TaNb4V2N7 (P-6m2)

The starting structure is that of NbN (P-6m2), with 1/7 of the Nb replaced by Ta and 2/7 of the Nb replaced by V in one ordered arrangement.

r2SCAN: meta-GGA DFT (our DFT code), gave the structure
PBEsol: plane-wave DFT (our DFT code), relaxed for itself
PET-OMat-S: machine-learned potential, relaxed for itself
vdW-DF3-opt1: plane-wave DFT (Quantum ESPRESSO), relaxed for itself

Computing times, on virtual CPUs of a shared AMD EPYC server
Method | k-points | One run
r2SCAN (our DFT code) | 10×10×1 | 41 s on 1 CPU
r2SCAN (VASP) | 10×10×1 | not given
PBEsol (our DFT code) | 10×10×1 | 29 s on 1 CPU
vdW-DF3-opt1 (Quantum ESPRESSO) | 10×10×1 | not given
r2SCAN+rVV10 (our DFT code) | 10×10×1 | 18 s on 1 CPU
HSE06 (our DFT code) | 4×4×1 | 31 s on 1 CPU
r2SCANh (our DFT code) | 4×4×1 | 46 s on 1 CPU
HSE06 (VASP) | 4×4×1 | not given
PET-OMat-S | n/a | under 1 s on 1 CPU
One run is the wall time to compute the 14-atom cell from scratch, at fixed geometry with those k-points, plus any analysis of its bands, orbitals and charges, which differs between methods. Semilocal runs correct the energies, forces and stresses of HSE06 (our DFT code), r2SCANh (our DFT code) and HSE06 (VASP) for a coarse k-mesh, and a single run's time leaves them out.

vdW-DF3-opt1 is a nonlocal van der Waals functional of the third generation, whose exchange and kernel were fitted together to molecular dimers.

data_TaNb4V2N7
_symmetry_space_group_name_H-M 'P-6m2'
_symmetry_Int_Tables_number 187
_cell_length_a 2.899
_cell_length_b 2.899
_cell_length_c 19.669
_cell_angle_alpha 90
_cell_angle_beta 90
_cell_angle_gamma 120
loop_
_atom_site_label
_atom_site_fract_x
_atom_site_fract_y
_atom_site_fract_z
N1 0.3333 0.6667 0.1475
N2 0.3333 0.6667 0
N3 0.3333 0.6667 0.2789
N4 0.3333 0.6667 0.427
V1 0.6667 0.3333 0.2132
Nb1 0.6667 0.3333 0.0737
Nb2 0.6667 0.3333 0.3526
Ta1 0.6667 0.3333 0.5

At 0 K, PBEsol finds no imaginary vibration at the zone centre.

Property | Method and value
Formation energy (eV/atom) | r2SCAN gives −1.288, PBEsol gives −1.292, PET-OMat-S gives −1.127, vdW-DF3-opt1 gives −1.393
Bulk modulus (GPa) | PBEsol gives 341, PET-OMat-S gives 317, vdW-DF3-opt1 gives 333
Shear modulus (GPa) | PBEsol gives 233, PET-OMat-S gives 205, vdW-DF3-opt1 gives 229